Relaxed structures: NbWCr2N2

Films of NbWCr2N2 with (110) faces were cut to different thicknesses. Each has the bulk's composition, and bare surfaces. The in-plane lattice was held at the bulk's, and all atoms relaxed.

The (110) surface of NbWCr2N2 (P4mm), 4.2 Å film, relaxed in PBE (Quantum ESPRESSO) (doubtful):
12
Lattice="7.3273 0 0 0 4.2411 0 0 0 15.1203" pbc="T T F"
N 1.077 0 6.384
N 6.269 2.121 6.374
Cr 3.047 0 6.637
Nb 6.118 0 6.589
W 1.225 2.121 6.635
Cr 4.246 2.121 6.615
W 1.225 0 8.486
Cr 4.246 0 8.506
Cr 3.047 2.121 8.484
Nb 6.118 2.121 8.531
N 6.269 0 8.746
N 1.077 2.121 8.736

The (110) surface of NbWCr2N2 (P4mm), 6.4 Å film, relaxed in PBE (Quantum ESPRESSO) (doubtful):
18
Lattice="7.3273 0 0 0 4.2411 0 0 0 17.2406" pbc="T T F"
N 1.105 0 6.342
N 6.248 2.121 6.329
Nb 6.106 0 6.556
W 1.289 2.121 6.61
Cr 4.263 2.121 6.632
Cr 3.035 0 6.67
W 1.264 0 8.62
Cr 4.29 0 8.62
N 6.372 0 8.62
N 0.924 2.121 8.62
Cr 2.983 2.121 8.62
Nb 6.02 2.121 8.62
Cr 3.035 0 10.571
W 1.289 2.121 10.631
Cr 4.263 2.121 10.609
Nb 6.106 0 10.685
N 1.105 0 10.899
N 6.248 2.121 10.912

The (110) surface of NbWCr2N2 (P4mm), 8.5 Å film, relaxed in PBE (Quantum ESPRESSO) (doubtful):
24
Lattice="7.3273 0 0 0 4.2411 0 0 0 19.3609" pbc="T T F"
N 6.215 2.121 6.23
N 1.128 0 6.26
Nb 6.241 0 6.535
W 1.113 2.121 6.633
Cr 3.032 0 6.681
Cr 4.286 2.121 6.656
W 1.285 0 8.509
Nb 6.034 2.121 8.549
Cr 4.284 0 8.624
N 6.341 0 8.603
Cr 3.001 2.121 8.626
N 1.005 2.121 8.666
N 1.005 0 10.695
Cr 3.001 0 10.734
Cr 4.284 2.121 10.737
Nb 6.034 0 10.812
N 6.341 2.121 10.758
W 1.285 2.121 10.851
W 1.113 0 12.728
Cr 4.286 0 12.705
Cr 3.032 2.121 12.68
Nb 6.241 2.121 12.826
N 6.215 0 13.131
N 1.128 2.121 13.101
